Relaxed structures from a DFT study of B on Te's site in Bi2Te3 (R-3m)

They can include metastable forms and reference structures, such as a clean host or a free molecule. Learned potentials proposed many of the starting structures, and made any amorphous part.

A periodic cell (BBi38Te56, charge +2, atomic moments summing to 0.6 μB), relaxed in r2SCAN+rVV10:
95
Lattice="-4.3949 10.1496 -10.4599 -15.3822 3.8061 0 -4.3949 12.687 10.4599" pbc="T T T"
Te -19.738 13.971 -10.396
Bi -13.179 12.663 -8.359
Bi -8.802 12.743 -8.387
Bi -17.555 12.747 -8.267
Te -15.341 11.429 -6.677
Te -10.961 11.456 -6.686
Te -6.592 11.495 -6.721
Te -17.531 15.306 -6.677
Te -13.153 15.287 -6.72
Te -8.753 15.289 -6.711
Te -4.558 7.728 -6.648
B -4.655 7.521 -4.388
Te -6.476 6.18 -3.806
Te -8.614 10.178 -3.814
Te -18.009 10.51 -3.794
Te -10.964 6.323 -3.692
Te -13.089 10.185 -3.713
Te -15.355 14.024 -3.686
Te -10.911 14.024 -3.721
Te -6.503 13.998 -3.676
Te -17.573 17.806 -3.683
Te -13.159 17.821 -3.707
Te -8.763 17.794 -3.688
Bi -5.995 8.832 -2.639
Bi -10.783 8.908 -2.085
Bi -8.663 12.643 -2.065
Bi -13.064 12.748 -2.056
Bi -13.216 5.048 -2.047
Bi -15.166 8.845 -1.974
Bi -19.702 16.466 -2.037
Bi -10.949 16.539 -1.998
Bi -6.559 16.533 -1.965
Bi -15.323 16.554 -2.012
Bi -17.545 20.329 -1.999
Bi -13.16 20.323 -1.981
Bi -8.782 20.316 -1.991
Bi -17.443 12.841 -1.865
Bi -8.952 4.994 -1.85
Bi -4.365 4.964 -1.835
Te -13.195 7.69 -0.104
Te -15.429 11.505 -0.103
Te -11.027 3.797 0.03
Te -6.605 3.828 0.01
Te -2.15 3.837 0.002
Te -8.72 7.639 -0.024
Te -4.415 7.66 -0.033
Te -10.96 11.436 -0.032
Te -6.559 11.412 -0.001
Te -13.167 15.249 0.013
Te -8.788 15.262 0.048
Te -19.748 19.002 0.018
Te -15.377 19.066 0.043
Te -10.979 19.077 0.049
Te -17.584 22.874 0.032
Te -13.207 22.902 0.03
Te -17.545 15.322 0.076
Te -21.982 22.877 0.066
Bi -10.805 6.415 1.985
Bi -6.538 6.398 2.044
Bi -17.589 10.197 1.995
Bi -8.74 10.193 1.992
Bi -4.384 10.163 2.025
Bi -10.994 13.917 2.01
Bi -6.583 13.868 1.981
Bi -13.19 17.757 2.028
Bi -19.827 21.518 2.037
Bi -11.179 21.674 1.995
Bi -15.348 6.343 2.088
Bi -13.132 10.179 2.07
Bi -15.379 13.997 2.061
Bi -8.809 17.649 2.061
Bi -17.58 17.791 2.112
Bi -15.437 21.57 2.059
Te -15.37 8.945 3.706
Te -10.951 8.919 3.709
Te -6.586 8.915 3.734
Te -17.563 12.7 3.731
Te -13.176 12.697 3.744
Te -8.787 12.677 3.721
Te -10.998 16.437 3.735
Te -19.776 16.477 3.748
Te -6.594 16.472 3.744
Te -13.218 20.31 3.747
Te -15.351 16.495 3.767
Te -17.581 20.338 3.784
Te -10.985 11.426 6.741
Te -17.583 15.207 6.739
Te -19.771 19.04 6.74
Te -15.379 11.414 6.753
Te -6.594 11.43 6.762
Te -13.228 15.244 6.776
Te -8.774 15.22 6.788
Bi -11.029 13.958 8.408
Bi -15.41 13.901 8.454
Bi -6.557 13.945 8.47

A periodic cell (BBi38Te56, charge -3), relaxed in r2SCAN+rVV10:
95
Lattice="-4.3949 10.1496 -10.4599 -15.3822 3.8061 0 -4.3949 12.687 10.4599" pbc="T T T"
Te -4.398 10.12 -10.362
Bi -13.236 12.675 -8.382
Bi -8.794 12.683 -8.399
Bi -6.315 8.728 -7.992
Bi -17.729 12.675 -8.005
Te -10.996 11.403 -6.69
Te -6.611 11.506 -6.679
Te -13.171 15.234 -6.709
Te -8.796 15.248 -6.71
Te -17.5 15.369 -6.677
Te -15.382 11.367 -6.648
Te -4.365 8.654 -5.52
Te -17.588 10.09 -3.778
Te -13.163 10.14 -3.757
Te -8.728 10.176 -3.8
Te -6.588 13.942 -3.835
Te -15.421 13.953 -3.815
Te -17.568 17.727 -3.848
Te -13.175 17.778 -3.753
Te -11.011 6.317 -3.709
Te -6.62 6.275 -3.745
Te -10.993 13.978 -3.74
Te -8.768 17.781 -3.72
B -4.383 9.885 -3.606
Bi -19.779 15.973 -2.616
Bi -6.331 8.984 -2.307
Bi -17.852 12.771 -2.29
Bi -10.883 8.91 -2.061
Bi -13.221 12.699 -2.068
Bi -15.413 16.47 -2.089
Bi -8.821 5.047 -1.971
Bi -4.414 5.048 -2.04
Bi -15.381 8.907 -2.039
Bi -8.747 12.779 -2.002
Bi -10.98 16.539 -2.008
Bi -6.56 16.483 -1.989
Bi -17.616 20.23 -2.028
Bi -13.184 20.304 -2.009
Bi -8.77 20.298 -1.97
Bi -13.195 5.079 -1.945
Te -6.552 11.418 -0.058
Te -17.599 15.208 -0.05
Te -6.615 3.801 0.014
Te -2.187 3.812 0.02
Te -13.162 7.637 0.012
Te -8.739 7.639 -0.026
Te -4.385 7.602 0.006
Te -15.381 11.421 0.008
Te -10.988 11.442 -0.031
Te -13.198 15.239 -0.015
Te -8.787 15.25 -0.016
Te -19.778 18.983 -0.01
Te -15.38 19.01 0.002
Te -10.995 19.059 0.046
Te -21.986 22.835 0.032
Te -17.569 22.795 0.021
Te -11.063 3.758 0.1
Te -13.134 22.8 0.069
Bi -8.769 10.172 1.946
Bi -10.911 6.433 1.974
Bi -6.589 6.361 2.017
Bi -17.59 10.185 2.012
Bi -13.214 10.22 2.01
Bi -4.423 10.159 1.994
Bi -15.442 13.962 1.952
Bi -10.99 14.002 2.041
Bi -6.639 13.973 1.998
Bi -17.602 17.721 2.009
Bi -19.823 21.453 1.984
Bi -15.362 21.547 2.049
Bi -15.355 6.383 2.058
Bi -13.181 17.754 2.075
Bi -8.834 18.108 2.18
Te -10.951 8.927 3.721
Te -6.601 8.905 3.731
Te -17.593 12.711 3.739
Te -13.187 12.733 3.741
Te -8.798 12.691 3.728
Te -19.807 16.494 3.731
Te -15.405 16.47 3.747
Te -6.653 16.514 3.727
Te -17.586 20.261 3.736
Te -15.377 8.929 3.764
Te -10.961 16.54 3.761
Te -13.175 20.265 3.83
Te -15.37 11.427 6.728
Te -10.983 11.395 6.74
Te -6.575 11.421 6.748
Te -17.58 15.232 6.76
Te -13.17 15.197 6.773
Te -8.767 15.176 6.759
Te -19.776 19.016 6.753
Bi -10.926 13.891 8.522
Bi -6.552 13.927 8.513
Bi -15.37 13.968 8.471

A periodic cell (BBi38Te56, charge -1), relaxed in r2SCAN+rVV10:
95
Lattice="-4.3949 10.1496 -10.4599 -15.3822 3.8061 0 -4.3949 12.687 10.4599" pbc="T T T"
Te -19.74 13.953 -10.418
Bi -6.537 8.966 -8.315
Bi -8.631 12.603 -8.322
Bi -13.163 12.716 -8.324
Bi -17.596 12.753 -8.256
Bi -18.093 15.486 -6.895
Te -10.958 11.38 -6.67
Te -6.509 11.403 -6.679
Te -4.386 7.583 -6.64
Te -15.363 11.422 -6.628
Te -13.151 15.204 -6.626
Te -8.732 15.161 -6.631
B -17.588 15.211 -4.554
Te -15.674 14.106 -3.91
Te -19.487 14.074 -3.784
Te -17.555 17.434 -3.813
Te -10.967 6.284 -3.721
Te -6.566 6.286 -3.699
Te -17.523 10.104 -3.668
Te -13.156 10.105 -3.693
Te -8.765 10.064 -3.729
Te -10.955 13.896 -3.742
Te -6.519 13.924 -3.749
Te -13.145 17.746 -3.721
Te -8.762 17.774 -3.75
Bi -8.724 12.62 -2.104
Bi -8.737 4.994 -2.018
Bi -13.137 5.066 -1.951
Bi -11.025 8.765 -1.97
Bi -10.895 16.509 -2.033
Bi -6.593 16.546 -2.033
Bi -13.121 20.309 -2.015
Bi -4.266 4.994 -1.886
Bi -6.728 8.721 -1.92
Bi -15.327 8.822 -1.947
Bi -17.542 12.591 -1.905
Bi -12.984 12.576 -1.891
Bi -19.833 16.512 -1.898
Bi -15.29 16.495 -1.945
Bi -8.75 20.404 -1.901
Bi -17.574 20.455 -1.921
Te -10.952 3.77 0.05
Te -6.568 3.769 0.043
Te -2.142 3.772 0.045
Te -13.138 7.571 0.05
Te -8.722 7.587 -0.003
Te -4.352 7.597 0.036
Te -10.957 11.413 -0.036
Te -6.579 11.394 0.026
Te -13.153 15.192 0.018
Te -8.757 15.194 0.002
Te -19.755 19.028 0.027
Te -15.361 18.999 0.003
Te -10.97 18.992 0
Te -21.94 22.785 -0.013
Te -17.553 22.801 -0.023
Te -13.161 22.807 0.026
Te -15.332 11.394 0.058
Te -17.54 15.205 0.063
Bi -6.584 13.938 2.043
Bi -8.769 17.762 2.021
Bi -6.524 6.247 2.102
Bi -4.326 10.124 2.07
Bi -15.352 13.946 2.094
Bi -10.973 13.949 2.079
Bi -17.564 17.75 2.076
Bi -13.158 17.769 2.074
Bi -15.333 21.55 2.109
Bi -19.785 21.588 2.101
Bi -11.107 6.275 2.205
Bi -17.456 10.048 2.151
Bi -13.248 10.049 2.156
Bi -8.742 10.072 2.163
Te -15.336 8.792 3.78
Te -10.967 8.847 3.835
Te -6.55 8.836 3.804
Te -17.553 12.669 3.8
Te -13.144 12.677 3.791
Te -8.77 12.663 3.784
Te -19.768 16.481 3.778
Te -15.36 16.49 3.792
Te -10.951 16.49 3.772
Te -6.583 16.484 3.772
Te -17.574 20.293 3.787
Te -13.166 20.269 3.797
Te -15.338 11.426 6.719
Te -10.963 11.417 6.742
Te -6.545 11.426 6.748
Te -17.573 15.241 6.738
Te -13.15 15.193 6.709
Te -8.711 15.219 6.745
Te -19.73 19.009 6.76
Bi -15.391 13.983 8.435
Bi -10.901 13.975 8.423
Bi -6.516 13.955 8.513

A periodic cell (BBi38Te56, charge +1), relaxed in r2SCAN+rVV10:
95
Lattice="-4.3949 10.1496 -10.4599 -15.3822 3.8061 0 -4.3949 12.687 10.4599" pbc="T T T"
Te -4.392 10.15 -10.37
Bi -13.142 12.735 -8.367
Bi -8.795 12.755 -8.361
Bi -6.694 8.993 -8.304
Bi -17.512 12.838 -8.262
Te -10.982 11.437 -6.665
Te -6.593 11.534 -6.654
Te -13.116 15.275 -6.704
Te -8.771 15.297 -6.702
Te -17.515 15.361 -6.651
Te -15.336 11.464 -6.597
Te -4.408 8.139 -6.164
B -4.372 8.824 -4.111
Te -8.779 10.148 -3.892
Te -15.376 13.994 -3.872
Te -6.645 6.173 -3.773
Te -17.542 9.97 -3.794
Te -13.186 17.789 -3.75
Te -11.007 6.323 -3.718
Te -13.164 10.142 -3.743
Te -10.986 13.991 -3.744
Te -6.573 14.031 -3.731
Te -17.595 17.814 -3.733
Te -8.811 17.829 -3.74
Bi -17.804 12.652 -2.567
Bi -6.308 8.833 -2.547
Bi -8.769 12.603 -2.148
Bi -13.222 12.698 -2.064
Bi -15.422 16.487 -2.053
Bi -6.619 16.612 -2.055
Bi -4.363 5 -1.961
Bi -13.214 5.068 -1.984
Bi -8.821 5.096 -1.966
Bi -15.328 8.882 -1.979
Bi -10.939 8.876 -2.043
Bi -11.027 16.537 -2.029
Bi -13.164 20.293 -2.004
Bi -8.791 20.329 -1.967
Bi -17.534 20.365 -2.045
Bi -19.787 16.739 -1.86
Te -4.382 7.638 -0.088
Te -6.596 3.804 0.02
Te -2.19 3.807 0.013
Te -13.13 7.625 0.007
Te -8.743 7.657 -0.018
Te -6.59 11.419 -0.038
Te -15.391 11.451 -0.021
Te -10.976 11.457 -0.04
Te -17.58 15.208 -0.041
Te -13.188 15.245 0
Te -19.772 19.044 -0.031
Te -15.381 19.032 0.011
Te -17.587 22.832 0.041
Te -11.049 3.775 0.113
Te -8.787 15.28 0.071
Te -10.985 19.066 0.061
Te -13.14 22.821 0.11
Te -21.966 22.858 0.055
Bi -6.544 6.406 1.982
Bi -10.859 6.459 2.013
Bi -4.392 10.134 1.981
Bi -17.58 10.202 1.979
Bi -13.238 10.21 1.957
Bi -8.796 10.162 2.035
Bi -6.573 13.831 2.034
Bi -11.033 13.915 2.047
Bi -15.4 13.961 2.02
Bi -8.778 17.567 1.956
Bi -17.551 17.684 2.014
Bi -13.18 17.759 2.044
Bi -15.332 6.393 2.082
Bi -15.42 21.562 2.079
Bi -19.779 21.657 2.174
Te -15.381 8.948 3.736
Te -10.977 8.935 3.743
Te -6.58 8.902 3.73
Te -17.588 12.703 3.735
Te -19.756 16.442 3.75
Te -6.593 16.433 3.748
Te -13.215 12.689 3.758
Te -8.792 12.68 3.762
Te -15.383 16.48 3.767
Te -10.983 16.454 3.75
Te -17.595 20.263 3.774
Te -13.232 20.294 3.806
Te -10.95 11.444 6.711
Te -6.577 11.417 6.741
Te -15.376 11.465 6.714
Te -17.582 15.23 6.748
Te -8.778 15.181 6.749
Te -19.776 19.02 6.747
Te -13.185 15.234 6.758
Bi -11.013 13.965 8.44
Bi -6.568 13.933 8.473
Bi -15.407 13.966 8.476

A periodic cell (BBi38Te56, charge +3), relaxed in r2SCAN+rVV10:
95
Lattice="-4.3949 10.1496 -10.4599 -15.3822 3.8061 0 -4.3949 12.687 10.4599" pbc="T T T"
Te -19.749 13.959 -10.363
Bi -6.782 8.976 -8.42
Bi -13.157 12.668 -8.312
Bi -8.785 12.725 -8.328
Bi -17.618 12.767 -8.198
Te -4.555 7.666 -6.606
Te -10.975 11.445 -6.62
Te -15.378 11.464 -6.56
Te -6.573 11.467 -6.639
Te -17.572 15.302 -6.607
Te -13.155 15.265 -6.643
Te -8.77 15.287 -6.649
B -4.603 7.444 -4.345
Te -6.456 6.158 -3.841
Te -8.624 10.137 -3.829
Te -17.965 10.368 -3.785
Te -10.961 6.291 -3.696
Te -13.104 10.14 -3.739
Te -15.365 13.993 -3.711
Te -10.915 13.999 -3.749
Te -6.551 14.027 -3.704
Te -17.576 17.823 -3.707
Te -13.17 17.799 -3.725
Te -8.799 17.81 -3.722
Bi -6.03 8.749 -2.579
Bi -10.809 8.884 -2.081
Bi -8.696 12.608 -2.073
Bi -13.076 12.721 -2.072
Bi -15.169 8.792 -1.952
Bi -15.353 16.542 -2.005
Bi -10.981 16.519 -1.999
Bi -6.627 16.585 -1.996
Bi -13.165 20.305 -1.981
Bi -8.797 20.313 -1.976
Bi -17.525 20.373 -2.033
Bi -17.433 12.722 -1.868
Bi -19.757 16.745 -1.871
Bi -4.36 4.919 -1.802
Bi -8.967 4.977 -1.813
Te -13.177 7.666 -0.069
Te -15.431 11.485 -0.09
Te -2.163 3.815 0.03
Te -8.763 7.62 0.035
Te -4.421 7.629 -0.007
Te -10.977 11.423 -0.01
Te -6.568 11.374 -0.01
Te -13.18 15.241 0.022
Te -19.76 19.03 -0.006
Te -11.031 3.794 0.07
Te -6.609 3.793 0.074
Te -8.79 15.244 0.054
Te -17.558 15.28 0.07
Te -15.389 19.065 0.056
Te -10.987 19.059 0.07
Te -21.978 22.865 0.094
Te -17.606 22.855 0.06
Te -13.207 22.873 0.071
Bi -8.738 10.184 2.029
Bi -11.002 13.915 2.041
Bi -6.587 13.858 2.026
Bi -15.343 6.337 2.127
Bi -10.811 6.395 2.054
Bi -6.543 6.396 2.075
Bi -17.584 10.181 2.06
Bi -13.113 10.156 2.139
Bi -4.377 10.157 2.067
Bi -15.384 13.997 2.101
Bi -8.808 17.61 2.067
Bi -17.564 17.768 2.141
Bi -13.188 17.768 2.061
Bi -15.444 21.567 2.099
Bi -19.828 21.656 2.201
Te -15.381 8.934 3.776
Te -10.956 8.912 3.79
Te -6.593 8.914 3.791
Te -17.574 12.701 3.792
Te -13.183 12.692 3.804
Te -8.785 12.684 3.772
Te -11.01 16.439 3.791
Te -6.601 16.447 3.799
Te -19.782 16.478 3.797
Te -15.374 16.496 3.822
Te -17.601 20.318 3.846
Te -13.239 20.309 3.808
Te -15.39 11.431 6.727
Te -10.955 11.446 6.719
Te -6.583 11.412 6.749
Te -17.594 15.197 6.731
Te -19.773 19.005 6.729
Te -13.225 15.236 6.777
Te -8.769 15.195 6.782
Bi -11.042 13.962 8.437
Bi -17.621 17.714 8.431
Bi -15.43 13.902 8.464
Bi -6.576 13.92 8.476

A periodic cell (BBi38Te56, charge -2, atomic moments summing to 0.5 μB), relaxed in r2SCAN+rVV10:
95
Lattice="-4.3949 10.1496 -10.4599 -15.3822 3.8061 0 -4.3949 12.687 10.4599" pbc="T T T"
Bi -17.561 12.697 -8.396
Bi -13.206 12.687 -8.409
Bi -8.783 12.692 -8.395
Te -4.397 7.659 -6.674
Te -15.386 11.418 -6.7
Te -10.994 11.43 -6.696
Te -6.571 11.411 -6.68
Te -17.611 15.207 -6.68
Te -13.199 15.221 -6.699
Te -8.804 15.226 -6.698
Te -10.967 6.368 -3.751
Te -6.546 6.368 -3.79
Te -17.621 10.182 -3.792
Te -8.76 10.191 -3.784
Te -6.609 13.904 -3.783
Te -15.427 13.985 -3.79
Te -17.575 17.701 -3.792
Te -13.184 10.171 -3.74
Te -11.014 13.955 -3.727
Te -8.776 17.736 -3.737
Te -13.187 17.755 -3.738
B -4.397 10.155 -3.158
Bi -6.307 9.053 -2.264
Bi -17.868 12.857 -2.266
Bi -19.783 16.164 -2.263
Bi -13.173 5.104 -2.029
Bi -8.74 5.133 -2.038
Bi -4.386 5.097 -2.046
Bi -15.412 8.949 -2.037
Bi -10.93 8.912 -2.034
Bi -13.26 12.703 -2.031
Bi -8.788 12.686 -2.034
Bi -6.567 16.43 -2.027
Bi -15.409 16.476 -2.044
Bi -10.99 16.494 -2.021
Bi -17.607 20.227 -2.038
Bi -13.184 20.298 -2.025
Bi -8.775 20.288 -2.028
Te -10.984 3.807 -0.016
Te -6.588 3.801 0.001
Te -2.197 3.808 0.001
Te -13.193 7.629 -0.013
Te -8.811 7.609 0.036
Te -4.402 7.591 0.046
Te -15.394 11.425 0.044
Te -11.01 11.428 0.01
Te -13.19 15.231 0.025
Te -8.795 15.238 0.03
Te -19.779 19.019 0.039
Te -15.379 19.032 0.019
Te -10.982 19.036 0.017
Te -21.977 22.821 -0.002
Te -17.578 22.819 -0.003
Te -13.183 22.843 0.003
Te -6.62 11.426 0.052
Te -17.567 15.235 0.06
Bi -10.958 6.389 2.029
Bi -6.6 6.353 2.019
Bi -8.811 10.141 2.032
Bi -4.417 10.142 2.045
Bi -17.599 10.161 2.024
Bi -13.243 10.175 2.021
Bi -15.415 13.948 2.029
Bi -6.597 13.929 2.028
Bi -17.599 17.737 2.027
Bi -19.785 21.499 2.004
Bi -10.98 21.579 2.049
Bi -15.359 6.346 2.063
Bi -11.003 13.942 2.072
Bi -13.196 17.757 2.061
Bi -8.781 17.774 2.083
Bi -15.399 21.564 2.054
Te -15.39 8.872 3.778
Te -11.005 8.878 3.769
Te -6.609 8.873 3.768
Te -17.591 12.68 3.774
Te -13.191 12.68 3.785
Te -8.794 12.68 3.773
Te -19.782 16.492 3.776
Te -15.389 16.493 3.771
Te -10.991 16.494 3.781
Te -6.593 16.499 3.778
Te -17.583 20.313 3.771
Te -13.184 20.312 3.769
Te -15.381 11.391 6.715
Te -11 11.39 6.72
Te -6.586 11.414 6.715
Te -17.571 15.227 6.715
Te -13.18 15.239 6.719
Te -8.788 15.224 6.711
Te -19.776 19.064 6.718
Bi -10.988 13.946 8.424
Bi -15.373 13.96 8.437
Bi -6.581 13.965 8.429
Te -19.772 16.495 10.453

A periodic cell (BBi38Te56, charge +2, atomic moments summing to 0.6 μB), relaxed in r2SCAN+rVV10:
95
Lattice="-4.3949 10.1496 -10.4599 -15.3822 3.8061 0 -4.3949 12.687 10.4599" pbc="T T T"
Te -19.749 13.976 -10.416
Bi -8.785 12.743 -8.367
Bi -13.178 12.657 -8.34
Bi -17.566 12.757 -8.253
Te -4.54 7.693 -6.652
Te -10.967 11.459 -6.653
Te -6.567 11.487 -6.689
Te -17.563 15.311 -6.657
Te -13.148 15.284 -6.682
Te -8.763 15.295 -6.687
Te -15.372 11.443 -6.648
B -4.615 7.522 -4.389
Te -6.478 6.217 -3.842
Te -8.606 10.164 -3.849
Te -17.979 10.451 -3.804
Te -10.907 14.009 -3.754
Te -10.949 6.313 -3.719
Te -13.102 10.169 -3.748
Te -15.36 14.018 -3.719
Te -6.515 13.984 -3.719
Te -17.576 17.79 -3.719
Te -13.163 17.812 -3.737
Te -8.767 17.785 -3.719
Bi -5.959 8.863 -2.661
Bi -10.798 8.9 -2.098
Bi -8.673 12.624 -2.084
Bi -13.078 12.736 -2.077
Bi -19.728 16.438 -2.07
Bi -15.176 8.818 -1.967
Bi -15.341 16.546 -2.018
Bi -10.965 16.529 -2.014
Bi -6.572 16.523 -1.982
Bi -17.563 20.315 -2.008
Bi -13.169 20.317 -1.996
Bi -8.797 20.306 -2.002
Bi -17.45 12.806 -1.873
Bi -8.936 5.005 -1.843
Bi -4.38 4.961 -1.843
Te -13.172 7.686 -0.102
Te -15.426 11.501 -0.105
Te -11.023 3.816 0.033
Te -6.6 3.815 0.032
Te -2.17 3.843 -0.007
Te -8.751 7.64 0.002
Te -4.423 7.668 -0.036
Te -10.966 11.442 -0.032
Te -6.566 11.41 0.003
Te -8.786 15.247 0.043
Te -13.169 15.252 0.015
Te -19.754 19.011 0.015
Te -15.376 19.074 0.046
Te -10.981 19.072 0.043
Te -17.587 22.876 0.034
Te -13.203 22.894 0.036
Te -17.547 15.312 0.064
Te -21.978 22.877 0.058
Bi -10.809 6.411 2.03
Bi -6.54 6.403 2.04
Bi -17.587 10.208 2.015
Bi -8.732 10.2 2.007
Bi -4.367 10.184 2.046
Bi -10.978 13.931 2.032
Bi -6.563 13.88 1.997
Bi -8.782 17.628 2.047
Bi -13.173 17.775 2.041
Bi -19.814 21.525 2.035
Bi -11.155 21.677 1.997
Bi -15.334 6.349 2.077
Bi -13.117 10.187 2.087
Bi -15.368 14.014 2.075
Bi -17.568 17.805 2.113
Bi -15.429 21.581 2.069
Te -15.378 8.943 3.722
Te -10.966 8.932 3.751
Te -6.582 8.922 3.757
Te -17.563 12.713 3.766
Te -13.176 12.708 3.777
Te -8.778 12.695 3.755
Te -19.769 16.502 3.788
Te -15.357 16.515 3.793
Te -10.992 16.461 3.77
Te -6.59 16.481 3.773
Te -17.591 20.344 3.812
Te -13.216 20.329 3.774
Te -15.383 11.416 6.729
Te -10.984 11.428 6.724
Te -6.588 11.426 6.729
Te -17.586 15.202 6.713
Te -19.772 19.036 6.705
Te -8.777 15.225 6.759
Te -13.22 15.25 6.756
Bi -15.418 13.906 8.448
Bi -6.573 13.941 8.45
Bi -11.037 13.959 8.402
Bi -17.617 17.728 8.399

A periodic cell (BBi20Te29, charge -3), relaxed in r2SCAN+rVV10:
50
Lattice="-10.9873 3.8061 0 -2.1975 6.3435 -10.4599 -2.1975 -8.8809 -10.4599" pbc="T T T"
Bi -13.153 0.035 -18.893
Bi -8.764 -0.003 -18.899
Te -11.014 -1.293 -17.112
Te -6.601 -1.324 -17.137
Te -13.282 2.464 -17.068
Te -13.184 -2.52 -14.324
Te -8.74 -2.413 -14.302
Te -6.65 1.271 -14.271
Te -13.126 5.081 -14.25
Te -11.033 1.368 -14.235
Te -8.726 5.111 -14.206
B -4.393 -2.522 -13.78
Bi -6.237 -3.576 -12.822
Bi -4.43 -0.429 -12.793
Bi -13.558 0.23 -12.767
Bi -10.955 -3.727 -12.545
Bi -8.866 0.027 -12.514
Bi -6.565 3.735 -12.497
Bi -10.988 3.84 -12.486
Bi -13.171 7.56 -12.495
Te -8.792 -5.076 -10.461
Te -6.573 6.329 -10.453
Te -4.409 -5.116 -10.433
Te -11.03 -1.256 -10.438
Te -6.674 -1.252 -10.366
Te -8.777 2.529 -10.416
Te -4.359 2.497 -10.42
Te -13.151 2.572 -10.371
Te -10.949 6.35 -10.442
Bi -2.223 -6.381 -8.423
Bi -4.437 -2.557 -8.413
Bi -8.878 -2.512 -8.445
Bi -11.024 1.241 -8.41
Bi -6.599 1.213 -8.402
Bi -2.183 1.262 -8.394
Bi -4.366 4.985 -8.427
Bi -8.761 5.072 -8.364
Te -6.643 -3.829 -6.691
Te -2.238 -3.874 -6.647
Te -4.394 -0.06 -6.64
Te -8.793 -0.049 -6.632
Te -10.987 3.745 -6.636
Te -6.584 3.794 -6.619
Te -2.194 3.833 -6.609
Te -4.297 2.564 -3.88
Te -2.16 -1.284 -3.776
Te -8.741 2.602 -3.772
Bi -2.166 1.294 -2.1
Bi -6.509 1.356 -2.041
Te -10.968 3.802 -0.029

A periodic cell (BBi20Te29, charge +3), relaxed in r2SCAN+rVV10:
50
Lattice="-10.9873 3.8061 0 -2.1975 6.3435 -10.4599 -2.1975 -8.8809 -10.4599" pbc="T T T"
Bi -8.879 -0.133 -18.845
Bi -13.337 -0.205 -18.691
Te -6.7 -1.364 -17.132
Te -8.876 2.474 -17.118
Te -13.334 2.583 -17.134
Te -11.082 -1.36 -17.013
B -13.216 2.878 -14.86
Te -12.958 5.099 -14.402
Te -13.279 -2.481 -14.261
Te -6.536 1.197 -14.314
Te -11.409 1.56 -14.278
Te -8.809 -2.519 -14.227
Te -8.774 5.007 -14.245
Bi -4.043 -0.338 -13.088
Bi -11.08 -3.83 -12.638
Bi -6.527 3.698 -12.543
Bi -6.89 -4.009 -12.373
Bi -8.602 -0.076 -12.4
Bi -13.159 -0.104 -12.314
Bi -10.888 3.861 -12.333
Bi -13.219 7.84 -12.295
Te -11.103 -1.277 -10.553
Te -8.919 -5.12 -10.547
Te -6.568 -1.251 -10.54
Te -2.284 -1.244 -10.463
Te -8.812 2.524 -10.457
Te -4.371 2.465 -10.466
Te -6.663 6.284 -10.462
Te -2.249 6.349 -10.466
Te -4.519 -5.104 -10.411
Te -11.013 6.389 -10.34
Bi -4.487 4.915 -8.485
Bi -8.659 -2.496 -8.405
Bi -2.258 1.193 -8.364
Bi -11.016 1.277 -8.441
Bi -6.541 1.301 -8.37
Bi -2.42 -6.269 -8.304
Bi -4.394 -2.583 -8.328
Bi -8.83 5.033 -8.328
Te -8.796 -0.023 -6.738
Te -2.261 -3.817 -6.587
Te -4.463 -0.07 -6.618
Te -11.057 3.708 -6.627
Te -6.653 3.747 -6.597
Te -2.358 3.733 -6.547
Te -2.174 -1.239 -3.758
Te -8.842 2.511 -3.825
Te -4.475 2.516 -3.801
Bi -6.651 1.176 -2.092
Bi -2.296 1.273 -2.037

A periodic cell (BBi20Te29, charge -2, atomic moments summing to 0.7 μB), relaxed in r2SCAN+rVV10:
50
Lattice="-10.9873 3.8061 0 -2.1975 6.3435 -10.4599 -2.1975 -8.8809 -10.4599" pbc="T T T"
Bi -13.188 -0.073 -18.957
Bi -8.854 -0.015 -18.8
Te -13.197 2.579 -17.291
Te -11.089 -1.315 -17.072
Te -6.649 -1.292 -17.05
B -13.254 2.594 -15.043
Te -8.811 -2.456 -14.254
Te -11.354 1.473 -14.293
Te -13.227 4.779 -14.267
Te -13.245 -2.427 -14.175
Te -6.708 1.346 -14.206
Te -8.796 5.108 -14.135
Bi -4.346 -1.578 -13.72
Bi -6.5 -3.751 -12.799
Bi -11.024 -3.728 -12.473
Bi -6.628 3.738 -12.455
Bi -8.609 -0.028 -12.373
Bi -13.393 0.182 -12.366
Bi -11.07 3.878 -12.417
Bi -13.253 7.602 -12.445
Te -6.513 -1.267 -10.553
Te -8.835 -5.103 -10.437
Te -4.519 -5.05 -10.39
Te -11.048 -1.253 -10.413
Te -8.834 2.504 -10.371
Te -4.394 2.512 -10.367
Te -11.02 6.333 -10.373
Te -2.248 6.325 -10.443
Te -6.648 6.352 -10.37
Te -2.223 -1.245 -10.272
Bi -8.678 -2.389 -8.572
Bi -2.37 -6.341 -8.436
Bi -11.08 1.255 -8.355
Bi -4.425 4.975 -8.428
Bi -4.385 -2.568 -8.261
Bi -6.626 1.279 -8.334
Bi -2.244 1.293 -8.296
Bi -8.824 5.04 -8.325
Te -6.72 -3.791 -6.662
Te -8.774 -0.044 -6.627
Te -4.44 -0.043 -6.57
Te -11.047 3.747 -6.563
Te -6.641 3.754 -6.589
Te -2.237 3.854 -6.581
Te -2.271 -3.891 -6.537
Te -4.394 2.543 -3.836
Te -2.215 -1.253 -3.713
Te -8.839 2.574 -3.721
Bi -6.611 1.322 -1.992
Bi -2.232 1.299 -2.017
